Relaxed structures: Ta2Nb2W7Mo

In Ta2Nb2W7Mo, one Nb atom in 6 (14-fold site) was replaced by Ti, Zr or Hf. All runs used one cell of 36 atoms, in which the atoms and the lattice relaxed.

Ta2Nb2W7Mo (P3m1), relaxed in r2SCAN (our DFT code):
{"group": "P3m1", "cell": {"a": 4.534, "c": 11.094}, "sites": [["Mo", "1a", 0, 0, 0.9977], ["Nb", "1b", "1/3", "2/3", 0.1634], ["Nb", "1b", "1/3", "2/3", 0.4187], ["Ta", "1b", "1/3", "2/3", 0.6708], ["Ta", "1c", "2/3", "1/3", 0.3313], ["W", "1a", 0, 0, 0.2471], ["W", "1a", 0, 0, 0.5032], ["W", "1a", 0, 0, 0.7539], ["W", "1b", "1/3", "2/3", 0.9165], ["W", "1c", "2/3", "1/3", 0.0774], ["W", "1c", "2/3", "1/3", 0.5864], ["W", "1c", "2/3", "1/3", 0.8337]]}

Ta2Nb2W7Mo (P3m1), relaxed in PBEsol (our DFT code):
{"group": "P3m1", "cell": {"a": 4.507, "c": 11.039}, "sites": [["Mo", "1a", 0, 0, 0.0021], ["Nb", "1b", "1/3", "2/3", 0.5816], ["Nb", "1b", "1/3", "2/3", 0.8366], ["Ta", "1b", "1/3", "2/3", 0.3295], ["Ta", "1c", "2/3", "1/3", 0.6685], ["W", "1a", 0, 0, 0.2462], ["W", "1a", 0, 0, 0.4972], ["W", "1a", 0, 0, 0.753], ["W", "1b", "1/3", "2/3", 0.0833], ["W", "1c", "2/3", "1/3", 0.1661], ["W", "1c", "2/3", "1/3", 0.4137], ["W", "1c", "2/3", "1/3", 0.9221]]}

Ta2Nb2W7Mo (P3m1), relaxed in GAM (VASP):
{"group": "P3m1", "cell": {"a": 4.54, "c": 11.099}, "sites": [["Mo", "1a", 0, 0, 0.9977], ["Nb", "1b", "1/3", "2/3", 0.1639], ["Nb", "1b", "1/3", "2/3", 0.4184], ["Ta", "1b", "1/3", "2/3", 0.67], ["Ta", "1c", "2/3", "1/3", 0.3323], ["W", "1a", 0, 0, 0.247], ["W", "1a", 0, 0, 0.5025], ["W", "1a", 0, 0, 0.7532], ["W", "1b", "1/3", "2/3", 0.9167], ["W", "1c", "2/3", "1/3", 0.0785], ["W", "1c", "2/3", "1/3", 0.5863], ["W", "1c", "2/3", "1/3", 0.8336]]}

Ta2Nb2W7Mo (P3m1), relaxed in HSE06 (our DFT code):
{"group": "P3m1", "cell": {"a": 4.525, "c": 11.059}, "sites": [["Mo", "1a", 0, 0, 0.9979], ["Nb", "1b", "1/3", "2/3", 0.1634], ["Nb", "1b", "1/3", "2/3", 0.4186], ["Ta", "1b", "1/3", "2/3", 0.6708], ["Ta", "1c", "2/3", "1/3", 0.3312], ["W", "1a", 0, 0, 0.2466], ["W", "1a", 0, 0, 0.503], ["W", "1a", 0, 0, 0.7543], ["W", "1b", "1/3", "2/3", 0.917], ["W", "1c", "2/3", "1/3", 0.0772], ["W", "1c", "2/3", "1/3", 0.5862], ["W", "1c", "2/3", "1/3", 0.8338]]}

Ti substituting for Nb (14-fold site) in Ta2Nb2W7Mo (P3m1), 1 in 6, relaxed in r2SCAN (our DFT code):
{"group": "P31m", "cell": {"a": 7.847, "c": 11.07}, "sites": [["Mo", "3c", 0, 0.332, 0.0011], ["Nb", "1a", 0, 0, 0.5815], ["Nb", "2b", "1/3", "2/3", 0.5816], ["Nb", "2b", "1/3", "2/3", 0.8365], ["Ta", "1a", 0, 0, 0.3289], ["Ta", "2b", "1/3", "2/3", 0.3294], ["Ta", "3c", 0, 0.6685, 0.6696], ["Ti", "1a", 0, 0, 0.8371], ["W", "1a", 0, 0, 0.0831], ["W", "2b", "1/3", "2/3", 0.0832], ["W", "3c", 0, 0.3333, 0.4974], ["W", "3c", 0, 0.3334, 0.7532], ["W", "3c", 0, 0.3335, 0.2462], ["W", "3c", 0, 0.6666, 0.1658], ["W", "3c", 0, 0.6669, 0.4138], ["W", "3c", 0, 0.6674, 0.9223]]}

Ti substituting for Nb (14-fold site) in Ta2Nb2W7Mo (P3m1), 1 in 6, relaxed in PBEsol (our DFT code):
{"group": "P31m", "cell": {"a": 7.801, "c": 11.014}, "sites": [["Mo", "3c", 0, 0.6678, 0.999], ["Nb", "1a", 0, 0, 0.4181], ["Nb", "2b", "1/3", "2/3", 0.1636], ["Nb", "2b", "1/3", "2/3", 0.4181], ["Ta", "1a", 0, 0, 0.6707], ["Ta", "2b", "1/3", "2/3", 0.6703], ["Ta", "3c", 0, 0.3317, 0.3307], ["Ti", "1a", 0, 0, 0.163], ["W", "1a", 0, 0, 0.9173], ["W", "2b", "1/3", "2/3", 0.917], ["W", "3c", 0, 0.3324, 0.0782], ["W", "3c", 0, 0.3332, 0.586], ["W", "3c", 0, 0.3334, 0.8344], ["W", "3c", 0, 0.6666, 0.7537], ["W", "3c", 0, 0.6668, 0.2467], ["W", "3c", 0, 0.6668, 0.5023]]}

Ti substituting for Nb (14-fold site) in Ta2Nb2W7Mo (P3m1), 1 in 6, relaxed in GAM (VASP):
{"group": "P31m", "cell": {"a": 7.858, "c": 11.08}, "sites": [["Mo", "3c", 0, 0.3324, 0.0015], ["Nb", "1a", 0, 0, 0.5819], ["Nb", "2b", "1/3", "2/3", 0.5819], ["Nb", "2b", "1/3", "2/3", 0.836], ["Ta", "1a", 0, 0, 0.3297], ["Ta", "2b", "1/3", "2/3", 0.3301], ["Ta", "3c", 0, 0.6682, 0.6687], ["Ti", "1a", 0, 0, 0.836], ["W", "1a", 0, 0, 0.0827], ["W", "2b", "1/3", "2/3", 0.0831], ["W", "3c", 0, 0.3333, 0.498], ["W", "3c", 0, 0.3333, 0.7531], ["W", "3c", 0, 0.3335, 0.2468], ["W", "3c", 0, 0.6667, 0.166], ["W", "3c", 0, 0.6668, 0.414], ["W", "3c", 0, 0.6675, 0.9212]]}

Ti substituting for Nb (14-fold site) in Ta2Nb2W7Mo (P3m1), 1 in 6, relaxed in HSE06 (our DFT code):
{"group": "P31m", "cell": {"a": 7.829, "c": 11.04}, "sites": [["Mo", "3c", 0, 0.668, 0.999], ["Nb", "1a", 0, 0, 0.4187], ["Nb", "2b", "1/3", "2/3", 0.1635], ["Nb", "2b", "1/3", "2/3", 0.4184], ["Ta", "1a", 0, 0, 0.6714], ["Ta", "2b", "1/3", "2/3", 0.6708], ["Ta", "3c", 0, 0.3314, 0.33], ["Ti", "1a", 0, 0, 0.1628], ["W", "1a", 0, 0, 0.9173], ["W", "2b", "1/3", "2/3", 0.9173], ["W", "3c", 0, 0.3328, 0.0773], ["W", "3c", 0, 0.3331, 0.5861], ["W", "3c", 0, 0.3335, 0.8343], ["W", "3c", 0, 0.6665, 0.2463], ["W", "3c", 0, 0.6665, 0.7543], ["W", "3c", 0, 0.6667, 0.5025]]}

Zr substituting for Nb (14-fold site) in Ta2Nb2W7Mo (P3m1), 1 in 6, relaxed in r2SCAN (our DFT code):
{"group": "P31m", "cell": {"a": 7.866, "c": 11.108}, "sites": [["Mo", "3c", 0, 0.6658, 0.9972], ["Nb", "1a", 0, 0, 0.4214], ["Nb", "2b", "1/3", "2/3", 0.1635], ["Nb", "2b", "1/3", "2/3", 0.4195], ["Ta", "1a", 0, 0, 0.6708], ["Ta", "2b", "1/3", "2/3", 0.6708], ["Ta", "3c", 0, 0.3334, 0.332], ["W", "1a", 0, 0, 0.9135], ["W", "2b", "1/3", "2/3", 0.9157], ["W", "3c", 0, 0.3332, 0.8333], ["W", "3c", 0, 0.3334, 0.5867], ["W", "3c", 0, 0.3365, 0.0762], ["W", "3c", 0, 0.6627, 0.2485], ["W", "3c", 0, 0.6662, 0.7533], ["W", "3c", 0, 0.6665, 0.5035], ["Zr", "1a", 0, 0, 0.1637]]}

Zr substituting for Nb (14-fold site) in Ta2Nb2W7Mo (P3m1), 1 in 6, relaxed in PBEsol (our DFT code):
{"group": "P31m", "cell": {"a": 7.819, "c": 11.053}, "sites": [["Mo", "3c", 0, 0.3342, 0.0027], ["Nb", "1a", 0, 0, 0.5791], ["Nb", "2b", "1/3", "2/3", 0.5808], ["Nb", "2b", "1/3", "2/3", 0.8365], ["Ta", "1a", 0, 0, 0.3296], ["Ta", "2b", "1/3", "2/3", 0.3296], ["Ta", "3c", 0, 0.6665, 0.6678], ["W", "1a", 0, 0, 0.086], ["W", "2b", "1/3", "2/3", 0.0841], ["W", "3c", 0, 0.3334, 0.4968], ["W", "3c", 0, 0.3337, 0.2468], ["W", "3c", 0, 0.3369, 0.7518], ["W", "3c", 0, 0.6638, 0.9233], ["W", "3c", 0, 0.6665, 0.4134], ["W", "3c", 0, 0.6668, 0.1665], ["Zr", "1a", 0, 0, 0.8362]]}

Zr substituting for Nb (14-fold site) in Ta2Nb2W7Mo (P3m1), 1 in 6, relaxed in GAM (VASP):
{"group": "P31m", "cell": {"a": 7.878, "c": 11.118}, "sites": [["Mo", "3c", 0, 0.6662, 0.9972], ["Nb", "1a", 0, 0, 0.4211], ["Nb", "2b", "1/3", "2/3", 0.1639], ["Nb", "2b", "1/3", "2/3", 0.419], ["Ta", "1a", 0, 0, 0.6701], ["Ta", "2b", "1/3", "2/3", 0.67], ["Ta", "3c", 0, 0.333, 0.3326], ["W", "1a", 0, 0, 0.9139], ["W", "2b", "1/3", "2/3", 0.916], ["W", "3c", 0, 0.3333, 0.8332], ["W", "3c", 0, 0.3334, 0.5865], ["W", "3c", 0, 0.3364, 0.0775], ["W", "3c", 0, 0.6628, 0.2483], ["W", "3c", 0, 0.6663, 0.7527], ["W", "3c", 0, 0.6664, 0.5028], ["Zr", "1a", 0, 0, 0.1645]]}

Zr substituting for Nb (14-fold site) in Ta2Nb2W7Mo (P3m1), 1 in 6, relaxed in HSE06 (our DFT code):
{"group": "P31m", "cell": {"a": 7.849, "c": 11.075}, "sites": [["Mo", "3c", 0, 0.3341, 0.0026], ["Nb", "1a", 0, 0, 0.5784], ["Nb", "2b", "1/3", "2/3", 0.5805], ["Nb", "2b", "1/3", "2/3", 0.8366], ["Ta", "1a", 0, 0, 0.329], ["Ta", "2b", "1/3", "2/3", 0.3291], ["Ta", "3c", 0, 0.6667, 0.6684], ["W", "1a", 0, 0, 0.0862], ["W", "2b", "1/3", "2/3", 0.0838], ["W", "3c", 0, 0.3336, 0.4966], ["W", "3c", 0, 0.3338, 0.2462], ["W", "3c", 0, 0.3375, 0.752], ["W", "3c", 0, 0.6634, 0.9241], ["W", "3c", 0, 0.6666, 0.4134], ["W", "3c", 0, 0.6668, 0.1666], ["Zr", "1a", 0, 0, 0.8363]]}

Hf substituting for Nb (14-fold site) in Ta2Nb2W7Mo (P3m1), 1 in 6, relaxed in r2SCAN (our DFT code):
{"group": "P31m", "cell": {"a": 7.863, "c": 11.103}, "sites": [["Hf", "1a", 0, 0, 0.8363], ["Mo", "3c", 0, 0.3333, 0.0023], ["Nb", "1a", 0, 0, 0.5786], ["Nb", "2b", "1/3", "2/3", 0.5806], ["Nb", "2b", "1/3", "2/3", 0.8365], ["Ta", "1a", 0, 0, 0.3292], ["Ta", "2b", "1/3", "2/3", 0.3292], ["Ta", "3c", 0, 0.6676, 0.6685], ["W", "1a", 0, 0, 0.0864], ["W", "2b", "1/3", "2/3", 0.0841], ["W", "3c", 0, 0.3336, 0.4966], ["W", "3c", 0, 0.3337, 0.2466], ["W", "3c", 0, 0.3371, 0.7517], ["W", "3c", 0, 0.6637, 0.9237], ["W", "3c", 0, 0.6666, 0.1666], ["W", "3c", 0, 0.6666, 0.4134]]}

Hf substituting for Nb (14-fold site) in Ta2Nb2W7Mo (P3m1), 1 in 6, relaxed in PBEsol (our DFT code):
{"group": "P31m", "cell": {"a": 7.817, "c": 11.048}, "sites": [["Hf", "1a", 0, 0, 0.8362], ["Mo", "3c", 0, 0.3334, 0.0022], ["Nb", "1a", 0, 0, 0.579], ["Nb", "2b", "1/3", "2/3", 0.581], ["Nb", "2b", "1/3", "2/3", 0.8364], ["Ta", "1a", 0, 0, 0.3296], ["Ta", "2b", "1/3", "2/3", 0.3296], ["Ta", "3c", 0, 0.6675, 0.6682], ["W", "1a", 0, 0, 0.086], ["W", "2b", "1/3", "2/3", 0.0839], ["W", "3c", 0, 0.3335, 0.497], ["W", "3c", 0, 0.3337, 0.2468], ["W", "3c", 0, 0.3369, 0.7518], ["W", "3c", 0, 0.6639, 0.9232], ["W", "3c", 0, 0.6666, 0.4135], ["W", "3c", 0, 0.6667, 0.1664]]}

Hf substituting for Nb (14-fold site) in Ta2Nb2W7Mo (P3m1), 1 in 6, relaxed in GAM (VASP):
{"group": "P31m", "cell": {"a": 7.876, "c": 11.115}, "sites": [["Hf", "1a", 0, 0, 0.8354], ["Mo", "3c", 0, 0.333, 0.0024], ["Nb", "1a", 0, 0, 0.5787], ["Nb", "2b", "1/3", "2/3", 0.5812], ["Nb", "2b", "1/3", "2/3", 0.8361], ["Ta", "1a", 0, 0, 0.3298], ["Ta", "2b", "1/3", "2/3", 0.33], ["Ta", "3c", 0, 0.668, 0.6679], ["W", "1a", 0, 0, 0.086], ["W", "2b", "1/3", "2/3", 0.0838], ["W", "3c", 0, 0.3336, 0.2472], ["W", "3c", 0, 0.3337, 0.4972], ["W", "3c", 0, 0.3371, 0.7518], ["W", "3c", 0, 0.6637, 0.9225], ["W", "3c", 0, 0.6665, 0.1667], ["W", "3c", 0, 0.6666, 0.4136]]}

Hf substituting for Nb (14-fold site) in Ta2Nb2W7Mo (P3m1), 1 in 6, relaxed in HSE06 (our DFT code):
{"group": "P31m", "cell": {"a": 7.847, "c": 11.074}, "sites": [["Hf", "1a", 0, 0, 0.1637], ["Mo", "3c", 0, 0.6666, 0.9977], ["Nb", "1a", 0, 0, 0.4218], ["Nb", "2b", "1/3", "2/3", 0.1634], ["Nb", "2b", "1/3", "2/3", 0.4195], ["Ta", "1a", 0, 0, 0.671], ["Ta", "2b", "1/3", "2/3", 0.671], ["Ta", "3c", 0, 0.3323, 0.3311], ["W", "1a", 0, 0, 0.9136], ["W", "2b", "1/3", "2/3", 0.9163], ["W", "3c", 0, 0.3334, 0.5865], ["W", "3c", 0, 0.3334, 0.8335], ["W", "3c", 0, 0.3367, 0.0759], ["W", "3c", 0, 0.6624, 0.248], ["W", "3c", 0, 0.6662, 0.7538], ["W", "3c", 0, 0.6663, 0.5034]]}
